GePbC3 (R-3m)

This crystal was built from GeSiC3 (R-3m; itself made from C by substitution) by replacing Si by Pb.

How was it computed?
We optimised the atoms and lattice with plane-wave r2SCAN+rVV10 in our DFT code, keeping the symmetry. For comparison we relaxed it with rVV10 (our DFT code) and optB88-vdW (VASP).

Computing times, on virtual CPUs of a shared AMD EPYC server
Method | k-points | One run
r2SCAN+rVV10 (our DFT code) | 9×9×9 | 83 s on 1 CPU
r2SCAN+rVV10 (VASP) | 9×9×9 | not given
rVV10 (our DFT code) | 9×9×9 | 51 s on 1 CPU
optB88-vdW (VASP) | 9×9×9 | not given
SCAN+rVV10 (VASP) | 9×9×9 | not given
r2SCAN (VASP) | 9×9×9 | not given
HSE06 (our DFT code) | 5×5×5 | 36 s on 2 CPUs
One run is the wall time to compute the 10-atom cell from scratch, at fixed geometry with those k-points, plus any analysis of its bands, orbitals and charges, which differs between methods.

A machine-learned potential finds that this structure, once disturbed, distorts and gains at least 213 meV per atom. The formation energy's elemental references include diamond-cubic C.

Where are the atoms?
{"space_group": "R-3m (No. 166, hexagonal axes)", "abc_angstrom": [3.341, 3.341, 41.24], "angles": [90, 90, 120], "sites": [["C", "6c", 0, 0, 0.21], ["C", "6c", 0, 0, 0.3936], ["C", "6c", 0, 0, 0.174], ["Pb", "6c", 0, 0, 0.036], ["Ge", "6c", 0, 0, 0.4403]]}

Ge has 4 C at 1.93 to 2.04 Å; Pb has 3 C at 2.17 Å.

What does the calculation predict?
Property | Method and value
Formation energy (eV/atom) | r2SCAN+rVV10 gives 1.174, rVV10 gives 1.188, optB88-vdW gives 1.206
Volume per atom (Å³) | r2SCAN+rVV10 gives 13.29, rVV10 gives 14.16, optB88-vdW gives 14.15
Highest TO phonon at Γ (cm⁻¹) | r2SCAN+rVV10 gives 1067, rVV10 gives 1070

It has no band gap in r2SCAN+rVV10.

What is known of its stability?
At 0 K, r2SCAN+rVV10 finds it unstable, with imaginary vibration at the zone centre (down to 81i cm⁻¹). In r2SCAN+rVV10 it is unstable against its elements.